Crystal record: Mg2CdZnTe2O2 (Pm)

Mg2CdZnTe2O2 was modelled from Mg2CdZnO4 (Pm; itself made from ZnO by substitution) by replacing 50% of the O by S in an ordered pattern, then replacing S by Te.

The geometry is from r2SCAN (VASP, 520 eV cutoff) under symmetry constraints. Single-point runs followed with the hybrid HSE03 (VASP). Values from PBEsol (VASP) follow a separate relaxation.

Computing times, on virtual CPUs of a shared Intel Xeon server
Method | k-points | One run
r2SCAN (VASP) | 4×7×4 | not given
r2SCAN (GPAW) | 4×7×4 | 9.3 min on 8 CPUs
PBEsol (VASP) | 4×7×4 | not given
HSE03 (VASP) | 2×4×2 | not given
One run is the wall time to compute the 8-atom cell from scratch, at fixed geometry with those k-points, plus any analysis of its bands, orbitals and charges, which differs between methods.

An atom moved by 0.8 Å as the cell relaxed, so its bonds may not be those that it was built with. Spin-orbit coupling is left out of the properties listed below, though the crystal holds Te.

Property | Method and value
Band gap (eV) | r2SCAN gives 0.04, HSE03 gives 0.28, PBEsol gives 0.00
Formation energy (eV/atom) | r2SCAN gives −1.332, PBEsol gives −1.172
Volume per atom (Å³) | r2SCAN gives 19.95, PBEsol gives 19.65
Bulk modulus (GPa) | PBEsol gives 61

The r2SCAN gap is so narrow that the bands may be crossed or inverted. The machine-learned potential SevenNet-0 disagrees on the volume per atom, giving 21.75 Å³. Local-orbital PBEsol in the program CP2K has no result, as it failed a test of convergence.

At 0 K, PBEsol finds no imaginary vibration at the zone centre, though the machine-learned potential SevenNet-0 finds it unstable, with imaginary vibration at the zone centre (down to 71i cm⁻¹).

data_Mg2CdZnTe2O2
_symmetry_space_group_name_H-M 'Pm'
_symmetry_Int_Tables_number 6
_cell_length_a 6.239
_cell_length_b 3.952
_cell_length_c 6.472
_cell_angle_alpha 90
_cell_angle_beta 90.3
_cell_angle_gamma 90
loop_
_atom_site_label
_atom_site_fract_x
_atom_site_fract_y
_atom_site_fract_z
O1 0.8736 0.5 0.3051
Te1 0.3601 0 0.2516
Te2 0.8746 0 0.7684
O2 0.3752 0.5 0.674
Mg1 0.6145 0.5 0.4785
Mg2 0.1098 0.5 0.5128
Zn1 0.9151 0 0.1793
Cd1 0.3983 0 0.8303